Relaxed structures: AgAuF4

Biaxial strain was applied to AgAuF4 in the (001) plane. Positive strain is tensile. The atoms and the rest of the lattice relaxed, so that the only stress is the imposed one.

AgAuF4 (I4/mcm), relaxed in PBEsol (GPAW):
{"group": "I4/mcm", "cell": {"a": 5.693, "c": 10.781}, "sites": [["Ag", "4a", 0, 0, 0.25], ["Au", "4d", 0, 0.5, 0], ["F", "16l", 0.1748, 0.3252, 0.1299]]}

AgAuF4 (I4/mcm), relaxed in vdW-DF-cx (SIESTA):
{"group": "I4/mcm", "cell": {"a": 5.717, "c": 10.87}, "sites": [["Ag", "4a", 0, 0, 0.25], ["Au", "4d", 0, 0.5, 0], ["F", "16l", 0.1749, 0.3251, 0.1287]]}

AgAuF4 (I4/mcm), -2% biaxial strain in the (001) plane, relaxed in r2SCAN (VASP):
{"group": "I4/mcm", "cell": {"a": 5.59, "c": 11.023}, "sites": [["Ag", "4a", 0, 0, 0.25], ["Au", "4d", 0, 0.5, 0], ["F", "16l", 0.1746, 0.3254, 0.1266]]}

AgAuF4 (I4/mcm), -2% biaxial strain in the (001) plane, relaxed in PBEsol (GPAW):
{"group": "Fmmm", "cell": {"a": 7.889, "b": 7.89, "c": 11.018}, "sites": [["Ag", "8f", 0.25, 0.25, 0.25], ["Au", "4a", 0, 0, 0], ["Au", "4b", 0, 0, 0.5], ["F", "16m", 0, 0.1767, 0.3714], ["F", "16n", 0.1767, 0, 0.1286]]}

AgAuF4 (I4/mcm), -2% biaxial strain in the (001) plane, relaxed in vdW-DF-cx (SIESTA):
{"group": "I4/mcm", "cell": {"a": 5.6, "c": 11.103}, "sites": [["Ag", "4a", 0, 0, 0.25], ["Au", "4d", 0, 0.5, 0], ["F", "16l", 0.177, 0.323, 0.1273]]}

AgAuF4 (I4/mcm), -1% biaxial strain in the (001) plane, relaxed in r2SCAN (VASP):
{"group": "I4/mcm", "cell": {"a": 5.647, "c": 10.896}, "sites": [["Ag", "4a", 0, 0, 0.25], ["Au", "4d", 0, 0.5, 0], ["F", "16l", 0.1737, 0.3263, 0.1274]]}

AgAuF4 (I4/mcm), -1% biaxial strain in the (001) plane, relaxed in PBEsol (GPAW):
{"group": "Fmmm", "cell": {"a": 7.969, "b": 7.971, "c": 10.899}, "sites": [["Ag", "8f", 0.25, 0.25, 0.25], ["Au", "4a", 0, 0, 0], ["Au", "4b", 0, 0, 0.5], ["F", "16m", 0, 0.1758, 0.3708], ["F", "16n", 0.1758, 0, 0.1292]]}

AgAuF4 (I4/mcm), -1% biaxial strain in the (001) plane, relaxed in vdW-DF-cx (SIESTA):
{"group": "I4/mcm", "cell": {"a": 5.658, "c": 10.982}, "sites": [["Ag", "4a", 0, 0, 0.25], ["Au", "4d", 0, 0.5, 0], ["F", "16l", 0.1759, 0.3241, 0.1281]]}

AgAuF4 (I4/mcm), +1% biaxial strain in the (001) plane, relaxed in r2SCAN (VASP):
{"group": "I4/mcm", "cell": {"a": 5.761, "c": 10.646}, "sites": [["Ag", "4a", 0, 0, 0.25], ["Au", "4d", 0, 0.5, 0], ["F", "16l", 0.1716, 0.3284, 0.1291]]}

AgAuF4 (I4/mcm), +1% biaxial strain in the (001) plane, relaxed in PBEsol (GPAW):
{"group": "Fmmm", "cell": {"a": 8.13, "b": 8.132, "c": 10.669}, "sites": [["Ag", "8f", 0.25, 0.25, 0.25], ["Au", "4a", 0, 0, 0], ["Au", "4b", 0, 0, 0.5], ["F", "16m", 0, 0.1738, 0.1306], ["F", "16n", 0.1738, 0, 0.3694]]}

AgAuF4 (I4/mcm), +1% biaxial strain in the (001) plane, relaxed in vdW-DF-cx (SIESTA):
{"group": "I4/mcm", "cell": {"a": 5.772, "c": 10.754}, "sites": [["Ag", "4a", 0, 0, 0.25], ["Au", "4d", 0, 0.5, 0], ["F", "16l", 0.174, 0.326, 0.1293]]}

AgAuF4 (I4/mcm), +2% biaxial strain in the (001) plane, relaxed in r2SCAN (VASP) (doubtful):
{"group": "I4/mcm", "cell": {"a": 5.818, "c": 10.524}, "sites": [["Ag", "4a", 0, 0, 0.25], ["Au", "4d", 0, 0.5, 0], ["F", "16l", 0.1706, 0.3294, 0.13]]}

AgAuF4 (I4/mcm), +2% biaxial strain in the (001) plane, relaxed in PBEsol (GPAW):
{"group": "Fmmm", "cell": {"a": 8.211, "b": 8.212, "c": 10.558}, "sites": [["Ag", "8f", 0.25, 0.25, 0.25], ["Au", "4a", 0, 0, 0], ["Au", "4b", 0, 0, 0.5], ["F", "16m", 0, 0.1727, 0.3687], ["F", "16n", 0.1727, 0, 0.1313]]}

AgAuF4 (I4/mcm), +2% biaxial strain in the (001) plane, relaxed in vdW-DF-cx (SIESTA):
{"group": "I4/mcm", "cell": {"a": 5.829, "c": 10.627}, "sites": [["Ag", "4a", 0, 0, 0.25], ["Au", "4d", 0, 0.5, 0], ["F", "16l", 0.1728, 0.3272, 0.1303]]}

AgAuF4 (I4/mcm), +2% biaxial strain in the (001) plane, other dimensions held, relaxed in r2SCAN (VASP):
{"group": "I4/mcm", "cell": {"a": 5.818, "c": 10.77}, "sites": [["Ag", "4a", 0, 0, 0.25], ["Au", "4d", 0, 0.5, 0], ["F", "16l", 0.1696, 0.3304, 0.1281]]}

AgAuF4 (I4/mcm), +2% biaxial strain in the (001) plane, other dimensions held, relaxed in PBEsol (GPAW):
{"group": "Fmmm", "cell": {"a": 8.211, "b": 8.212, "c": 10.782}, "sites": [["Ag", "8f", 0.25, 0.25, 0.25], ["Au", "4a", 0, 0, 0], ["Au", "4b", 0, 0, 0.5], ["F", "16m", 0, 0.1717, 0.3704], ["F", "16n", 0.1717, 0, 0.1296]]}

AgAuF4 (I4/mcm), +2% biaxial strain in the (001) plane, other dimensions held, relaxed in vdW-DF-cx (SIESTA):
{"group": "I4/mcm", "cell": {"a": 5.829, "c": 10.87}, "sites": [["Ag", "4a", 0, 0, 0.25], ["Au", "4d", 0, 0.5, 0], ["F", "16l", 0.1719, 0.3281, 0.1284]]}
